Relaxed structures: InP

In InP, a fraction x of the In atoms was replaced by Ga. Every composition used one cell of 8 atoms with 4 of these sites, and the atoms and the lattice relaxed.

InP (F-43m), relaxed in LAK (VASP):
{"group": "F-43m", "cell": {"a": 5.974}, "sites": [["In", "4a", 0, 0, 0], ["P", "4c", 0.25, 0.25, 0.25]]}

In3GaP4 (P-43m), relaxed in LAK (VASP):
{"group": "P-43m", "cell": {"a": 5.861}, "sites": [["Ga", "1a", 0, 0, 0], ["In", "3c", 0, 0.5, 0.5], ["P", "4e", 0.2391, 0.2391, 0.2391]]}

InGaP2 (P-4m2), relaxed in LDA (ABINIT):
{"group": "P-4m2", "cell": {"a": 3.951, "c": 5.639}, "sites": [["Ga", "1a", 0, 0, 0], ["In", "1c", 0.5, 0.5, 0.5], ["P", "2g", 0, 0.5, 0.7712]]}

InGaP2 (P-4m2), relaxed in LAK (VASP):
{"group": "P-4m2", "cell": {"a": 4.055, "c": 5.8}, "sites": [["Ga", "1a", 0, 0, 0], ["In", "1c", 0.5, 0.5, 0.5], ["P", "2g", 0, 0.5, 0.7707]]}

InGa3P4 (P-43m), relaxed in LDA (ABINIT):
{"group": "P-43m", "cell": {"a": 5.497}, "sites": [["Ga", "3d", 0, 0, 0.5], ["In", "1b", 0.5, 0.5, 0.5], ["P", "4e", 0.2398, 0.2398, 0.7602]]}

InGa3P4 (P-43m), relaxed in LAK (VASP):
{"group": "P-43m", "cell": {"a": 5.64}, "sites": [["Ga", "3d", 0, 0, 0.5], ["In", "1b", 0.5, 0.5, 0.5], ["P", "4e", 0.24, 0.24, 0.76]]}
